Magnetic moments of TbV7O12 (C2/m)

The starting structure is that of BiMn7O12 (C2/m), with Bi replaced by Tb, and Mn replaced by V.

VASP relaxed the atoms and the lattice in PBE+U, with PBE PAW potentials (O, V_pv, Tb_3), a 520 eV cutoff, Gaussian smearing of 0.05 eV, U = 3.25 eV on V d and 4×4×4 k-points along the computed cell's own vectors. r2SCAN was run once at that geometry, with no U, from the same starting spins. The spins are collinear and spin–orbit coupling is left out, so no moment has an orbital part. An atom's moment is the part within a sphere round it, so the atoms' moments needn't add up to the cell's. In a test, such moments on V to Ni lay typically 0.2 to 0.4 μB from measured ordered moments. In a test, a search of spin orders like the one below ended with antiparallel spins for three in four known antiferromagnets, and with parallel ones for seven in eight ferromagnets.

Computing times, on virtual CPUs of a shared server
Method | k-points | Work | Runs | Total CPU time
PBE+U (VASP) | 4×4×4 | 1 cell of 20 atoms, relaxed | 7 | 7 h
r2SCAN (VASP) | 4×4×4 | 1 cell of 20 atoms, fixed geometry | 1 | 83 min
A total includes any relaxation, mostly from another method's geometry, and further runs for band edges, spin states, other properties or references, whose cells and meshes can differ.

A machine-learned potential finds that the relaxed structure, once disturbed, distorts and gains about 52 meV per atom or more. The 4f electrons of Tb are frozen in the core, as in Tb³⁺, so no computed moment includes theirs. By Hund's rules the free ion has 9 μB, from spin and orbit together, and a crystal's field can lower that. The PBE+U formation energy is against the pure elements, each relaxed by the same method but with no U on V. It includes the fitted corrections of Wang et al. (2021) that the Materials Project uses: −0.687 eV for each O and −1.700 eV for each V. In a test on known compounds, such values lay typically 0.05 eV per atom from measured enthalpies, and over 0.18 in one case of ten. It doesn't show whether the crystal is stable against other compounds.

The crystal is monoclinic (C2/m). Its 20-atom cell in JSON:
{"lattice_angstrom": [[5.4015, -3.8199, 0.0312], [5.4015, 3.8199, 0.0312], [-5.3659, 0.0, 5.262]], "species": ["O", "O", "O", "O", "O", "O", "O", "O", "O", "O", "O", "O", "V", "V", "V", "V", "V", "V", "V", "Tb"], "fractional": [[0.1781, 0.829, 0.3074], [0.171, 0.8219, 0.6926], [0.8219, 0.171, 0.6926], [0.829, 0.1781, 0.3074], [0.7136, 0.7136, 0.8712], [0.2864, 0.2864, 0.1288], [0.3344, 0.3344, 0.5373], [0.6656, 0.6656, 0.4627], [0.8716, 0.4786, 0.171], [0.5214, 0.1284, 0.829], [0.1284, 0.5214, 0.829], [0.4786, 0.8716, 0.171], [0.5, 0.5, 0.5], [0.0, 0.0, 0.5], [0.5, 0.5, 0.0], [0.0, 0.5, 0.0], [0.5, 0.0, 0.0], [0.5, 0.0, 0.5], [0.0, 0.5, 0.5], [0.0, 0.0, 0.0]]}

Spin moments in μB, without the 4f electrons of Tb, in the same order of atoms:
PBE+U: −0.02 −0.02 −0.02 −0.02 −0.01 −0.01 −0.02 −0.02 −0.03 −0.03 −0.03 −0.03 1.98 1.98 1.98 1.89 1.89 1.88 1.88 0.02
r2SCAN: −0.02 −0.02 −0.02 −0.02 0.00 0.00 −0.02 −0.02 −0.04 −0.04 −0.04 −0.04 2.03 2.03 2.02 1.80 1.80 1.80 1.80 0.03

Property | Method and value
Net spin moment of the 20-atom cell, without the 4f electrons of Tb | PBE+U gives 14.00 μB, r2SCAN gives 14.00 μB
Formation energy | PBE+U gives −2.587 eV/atom
Volume | PBE+U gives 10.92 Å³ per atom

In PBE+U the state given has parallel spins, and a gap at the computed k-points. Its spins started with sizes of 3 μB on V. The crystal was first relaxed from a start with parallel spins, and two other patterns of signs were then tried at that geometry. The first state is the one given. The nearest other had antiparallel spins that don't cancel, with a net moment of 2.00 μB for this cell, and lay 23 meV per atom of V above it. An order that wasn't tried may lie lower. The relaxation kept the symmetry of the atoms and their starting spins. Any distortions of under 0.02 Å were then averaged out.